Relaxed structures: C6H6IP

A uniaxial stress strained C6H6IP along [010]. Positive strain is tensile. The atoms and the rest of the lattice relaxed, so that the only stress is the imposed one.

C6H6IP (P21/m), relaxed in optB88-vdW (SIESTA):
{"group": "P2_1/m", "cell": {"a": 7.073, "b": 6.595, "c": 7.756, "beta": 93.71}, "sites": [["C", "2e", 0.111, 0.75, 0.3061], ["C", "2e", 0.2281, 0.75, 0.6242], ["C", "2e", 0.2723, 0.75, 0.4469], ["C", "2e", 0.367, 0.75, 0.765], ["C", "2e", 0.4365, 0.25, 0.2606], ["C", "2e", 0.4634, 0.75, 0.4], ["H", "2e", 0.0758, 0.75, 0.6546], ["H", "2e", 0.1683, 0.75, 0.1746], ["H", "2e", 0.3174, 0.75, 0.8989], ["H", "2e", 0.4887, 0.75, 0.259], ["H", "4f", 0.0183, 0.6126, 0.3175], ["I", "2e", 0.2407, 0.25, 0.0365], ["P", "2e", 0.3316, 0.25, 0.4604]]}

C6H6IP (P21/m), -0.8% uniaxial strain along [010], relaxed in HSE06+D3 (VASP):
{"group": "P2_1/m", "cell": {"a": 7.219, "b": 6.974, "c": 7.767, "beta": 94.07}, "sites": [["C", "2e", 0.1286, 0.75, 0.3207], ["C", "2e", 0.2469, 0.75, 0.6306], ["C", "2e", 0.2863, 0.75, 0.4571], ["C", "2e", 0.3812, 0.75, 0.7674], ["C", "2e", 0.4304, 0.25, 0.2565], ["C", "2e", 0.4684, 0.75, 0.4105], ["H", "2e", 0.1025, 0.75, 0.661], ["H", "2e", 0.1793, 0.75, 0.1919], ["H", "2e", 0.335, 0.75, 0.8973], ["H", "2e", 0.4915, 0.75, 0.2738], ["H", "4f", 0.0406, 0.6239, 0.3331], ["I", "2e", 0.2416, 0.25, 0.0387], ["P", "2e", 0.3338, 0.25, 0.453]]}

C6H6IP (P21/m), -0.8% uniaxial strain along [010], relaxed in rVV10 (our DFT code):
{"group": "P2_1/m", "cell": {"a": 7.125, "b": 6.72, "c": 7.643, "beta": 93.68}, "sites": [["C", "2e", 0.1265, 0.75, 0.3181], ["C", "2e", 0.2468, 0.75, 0.6351], ["C", "2e", 0.2871, 0.75, 0.4572], ["C", "2e", 0.3841, 0.75, 0.7744], ["C", "2e", 0.4242, 0.25, 0.2517], ["C", "2e", 0.4724, 0.75, 0.4074], ["H", "2e", 0.0997, 0.75, 0.6674], ["H", "2e", 0.179, 0.75, 0.1863], ["H", "2e", 0.3369, 0.75, 0.9075], ["H", "2e", 0.4958, 0.75, 0.2675], ["H", "4f", 0.0366, 0.6183, 0.3309], ["I", "2e", 0.2284, 0.25, 0.0271], ["P", "2e", 0.3238, 0.25, 0.4543]]}

C6H6IP (P21/m), -0.8% uniaxial strain along [010], relaxed in r2SCAN+D3(BJ) (our DFT code):
{"group": "P2_1/m", "cell": {"a": 7.167, "b": 6.764, "c": 7.69, "beta": 94.41}, "sites": [["C", "2e", 0.1262, 0.75, 0.3186], ["C", "2e", 0.2482, 0.75, 0.6317], ["C", "2e", 0.2866, 0.75, 0.4561], ["C", "2e", 0.3849, 0.75, 0.77], ["C", "2e", 0.4256, 0.25, 0.2551], ["C", "2e", 0.4695, 0.75, 0.408], ["H", "2e", 0.103, 0.75, 0.6626], ["H", "2e", 0.176, 0.75, 0.1884], ["H", "2e", 0.3396, 0.75, 0.9013], ["H", "2e", 0.491, 0.75, 0.2697], ["H", "4f", 0.0377, 0.6202, 0.3318], ["I", "2e", 0.2324, 0.25, 0.0328], ["P", "2e", 0.3286, 0.25, 0.4545]]}

C6H6IP (P21/m), -0.8% uniaxial strain along [010], relaxed in optB88-vdW (SIESTA):
{"group": "P2_1/m", "cell": {"a": 7.202, "b": 6.545, "c": 7.621, "beta": 93.67}, "sites": [["C", "2e", 0.1214, 0.75, 0.3155], ["C", "2e", 0.2453, 0.75, 0.6366], ["C", "2e", 0.2835, 0.75, 0.4548], ["C", "2e", 0.3859, 0.75, 0.7763], ["C", "2e", 0.4223, 0.25, 0.2549], ["C", "2e", 0.4693, 0.75, 0.402], ["H", "2e", 0.0971, 0.75, 0.6722], ["H", "2e", 0.1739, 0.75, 0.1801], ["H", "2e", 0.3413, 0.75, 0.914], ["H", "2e", 0.49, 0.75, 0.2578], ["H", "4f", 0.0309, 0.6116, 0.3294], ["I", "2e", 0.2245, 0.25, 0.0311], ["P", "2e", 0.3255, 0.25, 0.4614]]}

C6H6IP (P21/m), -1.6% uniaxial strain along [010], relaxed in HSE06+D3 (VASP):
{"group": "P2_1/m", "cell": {"a": 7.222, "b": 6.918, "c": 7.778, "beta": 94.21}, "sites": [["C", "2e", 0.1269, 0.75, 0.3189], ["C", "2e", 0.2457, 0.75, 0.6285], ["C", "2e", 0.2849, 0.75, 0.4553], ["C", "2e", 0.3801, 0.75, 0.7653], ["C", "2e", 0.4316, 0.25, 0.2585], ["C", "2e", 0.4668, 0.75, 0.4089], ["H", "2e", 0.1014, 0.75, 0.6586], ["H", "2e", 0.1773, 0.75, 0.1902], ["H", "2e", 0.3342, 0.75, 0.8949], ["H", "2e", 0.4897, 0.75, 0.2724], ["H", "4f", 0.039, 0.6229, 0.3313], ["I", "2e", 0.2428, 0.25, 0.0406], ["P", "2e", 0.3353, 0.25, 0.4546]]}

C6H6IP (P21/m), -1.6% uniaxial strain along [010], relaxed in rVV10 (our DFT code):
{"group": "P2_1/m", "cell": {"a": 7.121, "b": 6.666, "c": 7.656, "beta": 93.75}, "sites": [["C", "2e", 0.1247, 0.75, 0.3176], ["C", "2e", 0.2453, 0.75, 0.6341], ["C", "2e", 0.2856, 0.75, 0.4565], ["C", "2e", 0.3827, 0.75, 0.7733], ["C", "2e", 0.4256, 0.25, 0.2526], ["C", "2e", 0.471, 0.75, 0.4069], ["H", "2e", 0.098, 0.75, 0.6661], ["H", "2e", 0.1771, 0.75, 0.186], ["H", "2e", 0.3356, 0.75, 0.9062], ["H", "2e", 0.4943, 0.75, 0.2672], ["H", "4f", 0.0348, 0.6172, 0.3304], ["I", "2e", 0.2296, 0.25, 0.0282], ["P", "2e", 0.3249, 0.25, 0.4548]]}

C6H6IP (P21/m), -1.6% uniaxial strain along [010], relaxed in r2SCAN+D3(BJ) (our DFT code):
{"group": "P2_1/m", "cell": {"a": 7.169, "b": 6.709, "c": 7.692, "beta": 94.52}, "sites": [["C", "2e", 0.1245, 0.75, 0.3169], ["C", "2e", 0.247, 0.75, 0.6299], ["C", "2e", 0.2851, 0.75, 0.4544], ["C", "2e", 0.3838, 0.75, 0.7682], ["C", "2e", 0.4267, 0.25, 0.2568], ["C", "2e", 0.4679, 0.75, 0.4063], ["H", "2e", 0.1018, 0.75, 0.6607], ["H", "2e", 0.1738, 0.75, 0.1867], ["H", "2e", 0.3389, 0.75, 0.8995], ["H", "2e", 0.4891, 0.75, 0.268], ["H", "4f", 0.036, 0.6191, 0.3302], ["I", "2e", 0.2335, 0.25, 0.0343], ["P", "2e", 0.3301, 0.25, 0.4562]]}

C6H6IP (P21/m), -1.6% uniaxial strain along [010], relaxed in optB88-vdW (SIESTA):
{"group": "P2_1/m", "cell": {"a": 7.174, "b": 6.493, "c": 7.666, "beta": 93.79}, "sites": [["C", "2e", 0.1178, 0.75, 0.3138], ["C", "2e", 0.2411, 0.75, 0.6335], ["C", "2e", 0.2802, 0.75, 0.453], ["C", "2e", 0.3815, 0.75, 0.7732], ["C", "2e", 0.4258, 0.25, 0.2566], ["C", "2e", 0.467, 0.75, 0.4016], ["H", "2e", 0.092, 0.75, 0.6678], ["H", "2e", 0.1708, 0.75, 0.1795], ["H", "2e", 0.336, 0.75, 0.9098], ["H", "2e", 0.4884, 0.75, 0.2583], ["H", "4f", 0.0268, 0.6105, 0.3274], ["I", "2e", 0.2283, 0.25, 0.0329], ["P", "2e", 0.3276, 0.25, 0.4614]]}

C6H6IP (P21/m), -2.4% uniaxial strain along [010], relaxed in HSE06+D3 (VASP):
{"group": "P2_1/m", "cell": {"a": 7.109, "b": 6.862, "c": 7.916, "beta": 94.1}, "sites": [["C", "2e", 0.1219, 0.75, 0.3127], ["C", "2e", 0.2318, 0.75, 0.6196], ["C", "2e", 0.2777, 0.75, 0.4509], ["C", "2e", 0.3637, 0.75, 0.7573], ["C", "2e", 0.4438, 0.25, 0.2607], ["C", "2e", 0.4645, 0.75, 0.4105], ["H", "2e", 0.0838, 0.75, 0.645], ["H", "2e", 0.178, 0.75, 0.1882], ["H", "2e", 0.3124, 0.75, 0.8831], ["H", "2e", 0.4925, 0.75, 0.2773], ["H", "4f", 0.0321, 0.6218, 0.3221], ["I", "2e", 0.2591, 0.25, 0.0421], ["P", "2e", 0.3392, 0.25, 0.4503]]}

C6H6IP (P21/m), -2.4% uniaxial strain along [010], relaxed in rVV10 (our DFT code):
{"group": "P2_1/m", "cell": {"a": 7.094, "b": 6.612, "c": 7.685, "beta": 93.87}, "sites": [["C", "2e", 0.1139, 0.75, 0.3122], ["C", "2e", 0.2338, 0.75, 0.6279], ["C", "2e", 0.275, 0.75, 0.4513], ["C", "2e", 0.3711, 0.75, 0.7673], ["C", "2e", 0.4362, 0.25, 0.2574], ["C", "2e", 0.4615, 0.75, 0.403], ["H", "2e", 0.0858, 0.75, 0.6589], ["H", "2e", 0.1667, 0.75, 0.1813], ["H", "2e", 0.3232, 0.75, 0.8993], ["H", "2e", 0.4854, 0.75, 0.2639], ["H", "4f", 0.0235, 0.6162, 0.3247], ["I", "2e", 0.2412, 0.25, 0.0323], ["P", "2e", 0.3343, 0.25, 0.4581]]}

C6H6IP (P21/m), -2.4% uniaxial strain along [010], relaxed in r2SCAN+D3(BJ) (our DFT code):
{"group": "P2_1/m", "cell": {"a": 7.079, "b": 6.655, "c": 7.805, "beta": 94.52}, "sites": [["C", "2e", 0.1169, 0.75, 0.3126], ["C", "2e", 0.2344, 0.75, 0.6228], ["C", "2e", 0.277, 0.75, 0.4508], ["C", "2e", 0.37, 0.75, 0.7615], ["C", "2e", 0.4374, 0.25, 0.2596], ["C", "2e", 0.4635, 0.75, 0.4068], ["H", "2e", 0.0865, 0.75, 0.65], ["H", "2e", 0.1697, 0.75, 0.1854], ["H", "2e", 0.3214, 0.75, 0.8898], ["H", "2e", 0.4879, 0.75, 0.2712], ["H", "4f", 0.0269, 0.6181, 0.3241], ["I", "2e", 0.2463, 0.25, 0.0371], ["P", "2e", 0.3349, 0.25, 0.4538]]}

C6H6IP (P21/m), -2.4% uniaxial strain along [010], relaxed in optB88-vdW (SIESTA):
{"group": "P2_1/m", "cell": {"a": 7.078, "b": 6.44, "c": 7.789, "beta": 93.92}, "sites": [["C", "2e", 0.1133, 0.75, 0.3082], ["C", "2e", 0.2314, 0.75, 0.6248], ["C", "2e", 0.2752, 0.75, 0.4483], ["C", "2e", 0.3705, 0.75, 0.7653], ["C", "2e", 0.4332, 0.25, 0.2597], ["C", "2e", 0.466, 0.75, 0.4019], ["H", "2e", 0.0793, 0.75, 0.6548], ["H", "2e", 0.1699, 0.75, 0.1772], ["H", "2e", 0.3211, 0.75, 0.8985], ["H", "2e", 0.491, 0.75, 0.2615], ["H", "4f", 0.0208, 0.6094, 0.3197], ["I", "2e", 0.2379, 0.25, 0.0357], ["P", "2e", 0.3289, 0.25, 0.4587]]}

C6H6IP (P21/m), -2.4% uniaxial strain along [010], other dimensions held, relaxed in HSE06+D3 (VASP):
{"group": "P2_1/m", "cell": {"a": 7.131, "b": 6.862, "c": 7.865, "beta": 94.04}, "sites": [["C", "2e", 0.1207, 0.75, 0.3117], ["C", "2e", 0.2315, 0.75, 0.62], ["C", "2e", 0.2766, 0.75, 0.4501], ["C", "2e", 0.3636, 0.75, 0.7581], ["C", "2e", 0.4447, 0.25, 0.2609], ["C", "2e", 0.4626, 0.75, 0.4085], ["H", "2e", 0.0842, 0.75, 0.6463], ["H", "2e", 0.1761, 0.75, 0.1861], ["H", "2e", 0.313, 0.75, 0.885], ["H", "2e", 0.49, 0.75, 0.2744], ["H", "4f", 0.0312, 0.6218, 0.3216], ["I", "2e", 0.2593, 0.25, 0.042], ["P", "2e", 0.341, 0.25, 0.4522]]}

C6H6IP (P21/m), -2.4% uniaxial strain along [010], other dimensions held, relaxed in rVV10 (our DFT code):
{"group": "P2_1/m", "cell": {"a": 7.073, "b": 6.612, "c": 7.687, "beta": 93.73}, "sites": [["C", "2e", 0.1122, 0.75, 0.3108], ["C", "2e", 0.2304, 0.75, 0.6267], ["C", "2e", 0.2729, 0.75, 0.4503], ["C", "2e", 0.3673, 0.75, 0.7665], ["C", "2e", 0.4393, 0.25, 0.2576], ["C", "2e", 0.4603, 0.75, 0.4027], ["H", "2e", 0.0817, 0.75, 0.6571], ["H", "2e", 0.1661, 0.75, 0.1802], ["H", "2e", 0.3183, 0.75, 0.8982], ["H", "2e", 0.4852, 0.75, 0.2639], ["H", "4f", 0.0215, 0.6162, 0.3229], ["I", "2e", 0.2448, 0.25, 0.0323], ["P", "2e", 0.3357, 0.25, 0.4578]]}

C6H6IP (P21/m), -2.4% uniaxial strain along [010], other dimensions held, relaxed in r2SCAN+D3(BJ) (our DFT code):
{"group": "P2_1/m", "cell": {"a": 7.088, "b": 6.655, "c": 7.777, "beta": 94.44}, "sites": [["C", "2e", 0.1165, 0.75, 0.3109], ["C", "2e", 0.234, 0.75, 0.6219], ["C", "2e", 0.2763, 0.75, 0.4492], ["C", "2e", 0.3695, 0.75, 0.7609], ["C", "2e", 0.4382, 0.25, 0.2607], ["C", "2e", 0.4625, 0.75, 0.4048], ["H", "2e", 0.0863, 0.75, 0.6496], ["H", "2e", 0.1691, 0.75, 0.1831], ["H", "2e", 0.3212, 0.75, 0.8897], ["H", "2e", 0.4868, 0.75, 0.2686], ["H", "4f", 0.0266, 0.618, 0.3226], ["I", "2e", 0.247, 0.25, 0.0379], ["P", "2e", 0.336, 0.25, 0.4558]]}

C6H6IP (P21/m), -2.4% uniaxial strain along [010], other dimensions held, relaxed in optB88-vdW (SIESTA):
{"group": "P2_1/m", "cell": {"a": 7.091, "b": 6.44, "c": 7.74, "beta": 93.72}, "sites": [["C", "2e", 0.1127, 0.75, 0.3081], ["C", "2e", 0.2316, 0.75, 0.6261], ["C", "2e", 0.2746, 0.75, 0.4482], ["C", "2e", 0.371, 0.75, 0.7666], ["C", "2e", 0.4334, 0.25, 0.26], ["C", "2e", 0.4648, 0.75, 0.4001], ["H", "2e", 0.08, 0.75, 0.6574], ["H", "2e", 0.1686, 0.75, 0.1759], ["H", "2e", 0.3222, 0.75, 0.901], ["H", "2e", 0.4891, 0.75, 0.2587], ["H", "4f", 0.0203, 0.6094, 0.3203], ["I", "2e", 0.2374, 0.25, 0.036], ["P", "2e", 0.33, 0.25, 0.461]]}
